Relaxed structures: InGa3TeSe3

In InGa3TeSe3, one In atom in 4 was replaced by Cd or Sn. All runs used one cell of 32 atoms, in which the atoms and the lattice relaxed.

Cd substituting for In in InGa3TeSe3 (P3m1), 1 in 4, spin-polarized, relaxed in PBE+D3(BJ) (GPAW):
{"group": "P3m1", "cell": {"a": 7.715, "c": 16.543}, "sites": [["Cd", "1a", 0, 0, 0.0614], ["Ga", "1a", 0, 0, 0.9091], ["Ga", "1b", "1/3", "2/3", 0.4329], ["Ga", "1b", "1/3", "2/3", 0.5813], ["Ga", "3d", 0.333, 0.1665, 0.5813], ["Ga", "3d", 0.3332, 0.1666, 0.433], ["Ga", "3d", 0.5031, 0.0063, 0.9053], ["In", "3d", 0.5042, 0.0084, 0.0636], ["Se", "1b", "1/3", "2/3", 0.8405], ["Se", "1c", "2/3", "1/3", 0.3637], ["Se", "1c", "2/3", "1/3", 0.65], ["Se", "3d", 0.1668, 0.3335, 0.3632], ["Se", "3d", 0.1668, 0.3336, 0.6506], ["Se", "3d", 0.3331, 0.1666, 0.835], ["Te", "1b", "1/3", "2/3", 0.1609], ["Te", "3d", 0.3311, 0.1655, 0.1682]]}

Sn substituting for In in InGa3TeSe3 (P3m1), 1 in 4, relaxed in PBE+D3(BJ) (GPAW):
{"group": "P3m1", "cell": {"a": 7.831, "c": 16.271}, "sites": [["Ga", "1a", 0, 0, 0.9019], ["Ga", "1b", "1/3", "2/3", 0.4308], ["Ga", "1b", "1/3", "2/3", 0.5819], ["Ga", "3d", 0.0048, 0.5024, 0.9046], ["Ga", "3d", 0.3333, 0.1667, 0.4309], ["Ga", "3d", 0.3338, 0.1669, 0.5822], ["In", "3d", 0.0103, 0.5052, 0.0652], ["Se", "1b", "1/3", "2/3", 0.8335], ["Se", "1c", "2/3", "1/3", 0.3613], ["Se", "1c", "2/3", "1/3", 0.6512], ["Se", "3d", 0.1666, 0.3331, 0.3619], ["Se", "3d", 0.1667, 0.3334, 0.6505], ["Se", "3d", 0.3344, 0.1672, 0.8378], ["Sn", "1a", 0, 0, 0.0701], ["Te", "1b", "1/3", "2/3", 0.1713], ["Te", "3d", 0.3396, 0.1698, 0.1662]]}
